Relaxed structures: NbAl3

In NbAl3, one Al atom in 27 (site 2 of 2) was replaced by Fe, Co or Cu. All runs used one cell of 36 atoms, in which the atoms and the lattice relaxed.

NbAl3 (I4/mmm), relaxed in r2SCAN+rVV10:
{"group": "I4/mmm", "cell": {"a": 3.829, "c": 8.563}, "sites": [["Al", "2b", 0, 0, 0.5], ["Al", "4d", 0, 0.5, 0.25], ["Nb", "2a", 0, 0, 0]]}

NbAl3 (I4/mmm), relaxed in HSE12:
{"group": "I4/mmm", "cell": {"a": 3.822, "c": 8.574}, "sites": [["Al", "2b", 0, 0, 0.5], ["Al", "4d", 0, 0.5, 0.25], ["Nb", "2a", 0, 0, 0]]}

Fe substituting for Al (site 2 of 2) in NbAl3 (I4/mmm), 1 in 27, spin-polarized, relaxed in r2SCAN:
{"group": "I-4m2", "cell": {"a": 11.485, "c": 8.588}, "sites": [["Al", "2a", 0, 0, 0], ["Al", "2c", 0, 0.5, 0.25], ["Al", "8g", 0.1669, 0.1669, 0.5], ["Al", "8h", 0.1643, 0.3357, 0.75], ["Al", "8h", 0.1671, 0.3329, 0.25], ["Al", "8i", 0, 0.1658, 0.7504], ["Al", "8i", 0, 0.1676, 0.2484], ["Al", "8i", 0, 0.3361, 0.9897], ["Fe", "2d", 0, 0.5, 0.75], ["Nb", "2b", 0, 0, 0.5], ["Nb", "8g", 0.1666, 0.1666, 0], ["Nb", "8i", 0, 0.3322, 0.4999]]}

Fe substituting for Al (site 2 of 2) in NbAl3 (I4/mmm), 1 in 27, spin-polarized, relaxed in PBEsol:
{"group": "I-4m2", "cell": {"a": 11.444, "c": 8.574}, "sites": [["Al", "2a", 0, 0, 0], ["Al", "2c", 0, 0.5, 0.25], ["Al", "8g", 0.1671, 0.1671, 0.5], ["Al", "8h", 0.1629, 0.3371, 0.75], ["Al", "8h", 0.1673, 0.3327, 0.25], ["Al", "8i", 0, 0.1653, 0.7506], ["Al", "8i", 0, 0.1681, 0.2479], ["Al", "8i", 0, 0.3368, 0.9878], ["Fe", "2d", 0, 0.5, 0.75], ["Nb", "2b", 0, 0, 0.5], ["Nb", "8g", 0.1665, 0.1665, 0], ["Nb", "8i", 0, 0.3321, 0.5001]]}

Fe substituting for Al (site 2 of 2) in NbAl3 (I4/mmm), 1 in 27, spin-polarized, relaxed in r2SCAN+rVV10:
{"group": "I-4m2", "cell": {"a": 11.467, "c": 8.574}, "sites": [["Al", "2a", 0, 0, 0], ["Al", "2c", 0, 0.5, 0.25], ["Al", "8g", 0.1669, 0.1669, 0.5], ["Al", "8h", 0.1643, 0.3357, 0.75], ["Al", "8h", 0.1671, 0.3329, 0.25], ["Al", "8i", 0, 0.1658, 0.7504], ["Al", "8i", 0, 0.1676, 0.2484], ["Al", "8i", 0, 0.3361, 0.9897], ["Fe", "2d", 0, 0.5, 0.75], ["Nb", "2b", 0, 0, 0.5], ["Nb", "8g", 0.1666, 0.1666, 0], ["Nb", "8i", 0, 0.3323, 0.5]]}

Fe substituting for Al (site 2 of 2) in NbAl3 (I4/mmm), 1 in 27, spin-polarized, relaxed in HSE06:
{"group": "I-4m2", "cell": {"a": 11.476, "c": 8.593}, "sites": [["Al", "2a", 0, 0, 0], ["Al", "2c", 0, 0.5, 0.25], ["Al", "8g", 0.1668, 0.1668, 0.5], ["Al", "8h", 0.1655, 0.3345, 0.75], ["Al", "8h", 0.1669, 0.3331, 0.25], ["Al", "8i", 0, 0.1661, 0.7505], ["Al", "8i", 0, 0.1674, 0.2484], ["Al", "8i", 0, 0.3356, 0.9911], ["Fe", "2d", 0, 0.5, 0.75], ["Nb", "2b", 0, 0, 0.5], ["Nb", "8g", 0.1667, 0.1667, 0], ["Nb", "8i", 0, 0.3325, 0.5002]]}

Fe substituting for Al (site 2 of 2) in NbAl3 (I4/mmm), 1 in 27, spin-polarized, relaxed in HSE12:
{"group": "I-4m2", "cell": {"a": 11.461, "c": 8.582}, "sites": [["Al", "2a", 0, 0, 0], ["Al", "2c", 0, 0.5, 0.25], ["Al", "8g", 0.1668, 0.1668, 0.5], ["Al", "8h", 0.1658, 0.3342, 0.75], ["Al", "8h", 0.1668, 0.3332, 0.25], ["Al", "8i", 0, 0.1663, 0.7505], ["Al", "8i", 0, 0.1673, 0.2485], ["Al", "8i", 0, 0.3354, 0.9919], ["Fe", "2d", 0, 0.5, 0.75], ["Nb", "2b", 0, 0, 0.5], ["Nb", "8g", 0.1667, 0.1667, 0], ["Nb", "8i", 0, 0.3326, 0.5002]]}

Co substituting for Al (site 2 of 2) in NbAl3 (I4/mmm), 1 in 27, spin-polarized, relaxed in r2SCAN:
{"group": "I-4m2", "cell": {"a": 11.468, "c": 8.597}, "sites": [["Al", "2b", 0, 0, 0.5], ["Al", "2d", 0, 0.5, 0.75], ["Al", "8g", 0.167, 0.167, 0], ["Al", "8h", 0.1637, 0.3363, 0.25], ["Al", "8h", 0.1669, 0.3331, 0.75], ["Al", "8i", 0, 0.1652, 0.2502], ["Al", "8i", 0, 0.1683, 0.747], ["Al", "8i", 0, 0.338, 0.4837], ["Co", "2c", 0, 0.5, 0.25], ["Nb", "2a", 0, 0, 0], ["Nb", "8g", 0.1666, 0.1666, 0.5], ["Nb", "8i", 0, 0.3312, 0.9988]]}

Co substituting for Al (site 2 of 2) in NbAl3 (I4/mmm), 1 in 27, spin-polarized, relaxed in PBEsol:
{"group": "I-4m2", "cell": {"a": 11.411, "c": 8.601}, "sites": [["Al", "2b", 0, 0, 0.5], ["Al", "2d", 0, 0.5, 0.75], ["Al", "8g", 0.1671, 0.1671, 0], ["Al", "8h", 0.1598, 0.3402, 0.25], ["Al", "8h", 0.1679, 0.3321, 0.75], ["Al", "8i", 0, 0.165, 0.2504], ["Al", "8i", 0, 0.1685, 0.7463], ["Al", "8i", 0, 0.3391, 0.4833], ["Co", "2c", 0, 0.5, 0.25], ["Nb", "2a", 0, 0, 0], ["Nb", "8g", 0.1665, 0.1665, 0.5], ["Nb", "8i", 0, 0.3308, 0.9976]]}

Co substituting for Al (site 2 of 2) in NbAl3 (I4/mmm), 1 in 27, spin-polarized, relaxed in r2SCAN+rVV10:
{"group": "I-4m2", "cell": {"a": 11.451, "c": 8.584}, "sites": [["Al", "2a", 0, 0, 0], ["Al", "2c", 0, 0.5, 0.25], ["Al", "8g", 0.167, 0.167, 0.5], ["Al", "8h", 0.1636, 0.3364, 0.75], ["Al", "8h", 0.1669, 0.3331, 0.25], ["Al", "8i", 0, 0.1652, 0.7502], ["Al", "8i", 0, 0.1683, 0.2471], ["Al", "8i", 0, 0.3379, 0.9839], ["Co", "2d", 0, 0.5, 0.75], ["Nb", "2b", 0, 0, 0.5], ["Nb", "8g", 0.1666, 0.1666, 0], ["Nb", "8i", 0, 0.3313, 0.4989]]}

Co substituting for Al (site 2 of 2) in NbAl3 (I4/mmm), 1 in 27, spin-polarized, relaxed in HSE06:
{"group": "I-4m2", "cell": {"a": 11.456, "c": 8.612}, "sites": [["Al", "2a", 0, 0, 0], ["Al", "2c", 0, 0.5, 0.25], ["Al", "8g", 0.1669, 0.1669, 0.5], ["Al", "8h", 0.1649, 0.3351, 0.75], ["Al", "8h", 0.1666, 0.3334, 0.25], ["Al", "8i", 0, 0.1657, 0.7502], ["Al", "8i", 0, 0.1681, 0.2469], ["Al", "8i", 0, 0.3379, 0.9849], ["Co", "2d", 0, 0.5, 0.75], ["Nb", "2b", 0, 0, 0.5], ["Nb", "8g", 0.1666, 0.1666, 0], ["Nb", "8i", 0, 0.3309, 0.4982]]}

Co substituting for Al (site 2 of 2) in NbAl3 (I4/mmm), 1 in 27, spin-polarized, relaxed in HSE12:
{"group": "I-4m2", "cell": {"a": 11.441, "c": 8.603}, "sites": [["Al", "2b", 0, 0, 0.5], ["Al", "2d", 0, 0.5, 0.75], ["Al", "8g", 0.1669, 0.1669, 0], ["Al", "8h", 0.1651, 0.3349, 0.25], ["Al", "8h", 0.1666, 0.3334, 0.75], ["Al", "8i", 0, 0.1658, 0.2502], ["Al", "8i", 0, 0.1681, 0.7469], ["Al", "8i", 0, 0.3378, 0.4852], ["Co", "2c", 0, 0.5, 0.25], ["Nb", "2a", 0, 0, 0], ["Nb", "8g", 0.1666, 0.1666, 0.5], ["Nb", "8i", 0, 0.3308, 0.998]]}

Cu substituting for Al (site 2 of 2) in NbAl3 (I4/mmm), 1 in 27, relaxed in r2SCAN:
{"group": "I-4m2", "cell": {"a": 11.451, "c": 8.623}, "sites": [["Al", "2a", 0, 0, 0], ["Al", "2c", 0, 0.5, 0.25], ["Al", "8g", 0.1669, 0.1669, 0.5], ["Al", "8h", 0.1617, 0.3383, 0.75], ["Al", "8h", 0.1677, 0.3323, 0.25], ["Al", "8i", 0, 0.1662, 0.7498], ["Al", "8i", 0, 0.1676, 0.2476], ["Al", "8i", 0, 0.3374, 0.9899], ["Cu", "2d", 0, 0.5, 0.75], ["Nb", "2b", 0, 0, 0.5], ["Nb", "8g", 0.1666, 0.1666, 0], ["Nb", "8i", 0, 0.3306, 0.4965]]}

Cu substituting for Al (site 2 of 2) in NbAl3 (I4/mmm), 1 in 27, relaxed in PBEsol:
{"group": "I-4m2", "cell": {"a": 11.419, "c": 8.61}, "sites": [["Al", "2b", 0, 0, 0.5], ["Al", "2d", 0, 0.5, 0.75], ["Al", "8g", 0.1669, 0.1669, 0], ["Al", "8h", 0.1614, 0.3386, 0.25], ["Al", "8h", 0.1678, 0.3322, 0.75], ["Al", "8i", 0, 0.1661, 0.2498], ["Al", "8i", 0, 0.1677, 0.7476], ["Al", "8i", 0, 0.3375, 0.4902], ["Cu", "2c", 0, 0.5, 0.25], ["Nb", "2a", 0, 0, 0], ["Nb", "8g", 0.1666, 0.1666, 0.5], ["Nb", "8i", 0, 0.3306, 0.9965]]}

Cu substituting for Al (site 2 of 2) in NbAl3 (I4/mmm), 1 in 27, relaxed in r2SCAN+rVV10:
{"group": "I-4m2", "cell": {"a": 11.435, "c": 8.609}, "sites": [["Al", "2a", 0, 0, 0], ["Al", "2c", 0, 0.5, 0.25], ["Al", "8g", 0.1669, 0.1669, 0.5], ["Al", "8h", 0.1617, 0.3383, 0.75], ["Al", "8h", 0.1677, 0.3323, 0.25], ["Al", "8i", 0, 0.1662, 0.7498], ["Al", "8i", 0, 0.1676, 0.2476], ["Al", "8i", 0, 0.3374, 0.99], ["Cu", "2d", 0, 0.5, 0.75], ["Nb", "2b", 0, 0, 0.5], ["Nb", "8g", 0.1666, 0.1666, 0], ["Nb", "8i", 0, 0.3306, 0.4966]]}

Cu substituting for Al (site 2 of 2) in NbAl3 (I4/mmm), 1 in 27, relaxed in HSE06:
{"group": "I-4m2", "cell": {"a": 11.433, "c": 8.639}, "sites": [["Al", "2a", 0, 0, 0], ["Al", "2c", 0, 0.5, 0.25], ["Al", "8g", 0.1669, 0.1669, 0.5], ["Al", "8h", 0.1618, 0.3382, 0.75], ["Al", "8h", 0.1677, 0.3323, 0.25], ["Al", "8i", 0, 0.1663, 0.75], ["Al", "8i", 0, 0.1676, 0.2473], ["Al", "8i", 0, 0.3375, 0.9904], ["Cu", "2d", 0, 0.5, 0.75], ["Nb", "2b", 0, 0, 0.5], ["Nb", "8g", 0.1666, 0.1666, 0], ["Nb", "8i", 0, 0.3304, 0.496]]}

Cu substituting for Al (site 2 of 2) in NbAl3 (I4/mmm), 1 in 27, relaxed in HSE12:
{"group": "I-4m2", "cell": {"a": 11.415, "c": 8.63}, "sites": [["Al", "2b", 0, 0, 0.5], ["Al", "2d", 0, 0.5, 0.75], ["Al", "8g", 0.1668, 0.1668, 0], ["Al", "8h", 0.1619, 0.3381, 0.25], ["Al", "8h", 0.1677, 0.3323, 0.75], ["Al", "8i", 0, 0.1664, 0.2501], ["Al", "8i", 0, 0.1676, 0.7472], ["Al", "8i", 0, 0.3375, 0.4905], ["Cu", "2c", 0, 0.5, 0.25], ["Nb", "2a", 0, 0, 0], ["Nb", "8g", 0.1666, 0.1666, 0.5], ["Nb", "8i", 0, 0.3304, 0.996]]}
